Trigonal Co3NiSiGe from first principles

The starting structure is that of Co2Ge (P6_3/mmc), with 1/4 of the Co replaced by Ni and 1/2 of the Ge replaced by Si in one ordered arrangement.

How was it computed?
GPAW relaxed the cell in PBEsol, with GPAW's PBE PAW data sets, plane waves to 650 eV, Gaussian smearing of 0.1 eV. That geometry also served for LDA (VASP). A copy was also relaxed with the machine-learned potential SevenNet-0.

Computing times, on virtual CPUs of a shared server
Method | k-points | One run
PBEsol (GPAW) | 11×11×8 | 3.3 min on 8 CPUs
LDA (VASP) | 11×11×8 | not given
SevenNet-0 | n/a | under 1 s on 1 CPU
One run is the wall time to compute the 6-atom cell from scratch, at fixed geometry with those k-points, plus any analysis of its bands, orbitals and charges, which differs between methods.

A machine-learned potential finds that this structure, once disturbed, distorts and gains at least 45 meV per atom. The density of states is a broadened average over interpolated bands, and can be 20% or more from the value at the Fermi level itself. The spins were started parallel, and another order may lie lower.

Where are the atoms?
The crystal is trigonal (P3m1). Its primitive cell in extended XYZ format, in Å:
6
Lattice="3.9104 0 0 -1.9552 3.3865 0 0 0 4.9013" pbc="T T T"
Si 0 2.258 1.376
Co 1.955 1.129 1.075
Co 0 0 2.432
Co 0 2.258 3.842
Ni 0 0 0.018
Ge 1.955 1.129 3.509

What is known of its stability?
At 0 K, SevenNet-0 finds it unstable, with imaginary vibration in a supercell of 48 atoms (down to 35i cm⁻¹).

What does the calculation predict?
Property | Method and value
Formation energy (eV/atom) | PBEsol gives −0.343, SevenNet-0 gives −0.338
Spin moment per atom (μB) | PBEsol gives 0.16, LDA gives 0.07
Volume per atom (Å³) | PBEsol gives 10.82, SevenNet-0 gives 11.12
Bulk modulus (GPa) | SevenNet-0 gives 193
Density of states at E_F (states/eV per atom) | PBEsol gives 0.79, LDA gives 0.94

It has no band gap in PBEsol, and the states at the Fermi level are mainly Co d.